Cs4BaSr3As2Sb2 (Fmm2)

This crystal was modelled from Cs2Sr2AsSb (P4mm) by replacing 25% of the Sr by Ba in an ordered pattern.

How was it computed?
The geometry is from r2SCAN (500 eV cutoff) under symmetry constraints. Single-point runs followed with the hybrid HSE06. Values from PBEsol follow a separate relaxation.

Computing times, on virtual CPUs of a shared Intel Xeon server
Method | k-points | One run
r2SCAN | 4×4×4 | 3.1 min on 2 CPUs
PBEsol | 4×4×4 | 3.4 min on 1 CPU
HSE06 | 2×2×2 | 98 s on 2 CPUs
One run is the wall time to compute the 12-atom cell from scratch, at fixed geometry with those k-points, plus any analysis of its bands, orbitals and charges, which differs between methods.

Spin-orbit coupling is left out of the properties listed below, though the crystal holds Sb.

What does the calculation predict?
Property | r2SCAN | HSE06 | PBEsol
Band gap (eV) | 1.42 | 1.59 | 1.01
Formation energy (eV/atom) | −0.992 | n/a | −0.795
Volume per atom (Å³) | 46.15 | n/a | 44.00
Harmonic-mean electron mass (m_e) | 0.256 | n/a | n/a
Mean electronic permittivity | 5.58 | n/a | n/a

In r2SCAN the gap is nearly direct in this ordered cell; the valence edge is mainly As p.

What is known of its stability?
At 0 K, r2SCAN finds a vibration that is very soft or unstable. Its r2SCAN energy of mixing from Cs2Sr2AsSb and Cs2Ba2AsSb in the P4mm structure is +4 meV/atom.

Where are the atoms?
data_Cs4BaSr3As2Sb2
_symmetry_space_group_name_H-M 'Fmm2'
_symmetry_Int_Tables_number 42
_cell_length_a 11.298
_cell_length_b 11.37
_cell_length_c 17.244
_cell_angle_alpha 90
_cell_angle_beta 90
_cell_angle_gamma 90
loop_
_atom_site_label
_atom_site_fract_x
_atom_site_fract_y
_atom_site_fract_z
As1 0 0.2404 0.3445
Ba1 0 0 0.9256
Sr1 0 0 0.4325
Sr2 0.25 0.25 0.4307
Sb1 0.253 0 0.0341
Cs1 0.2349 0 0.2504
Cs2 0 0.2556 0.126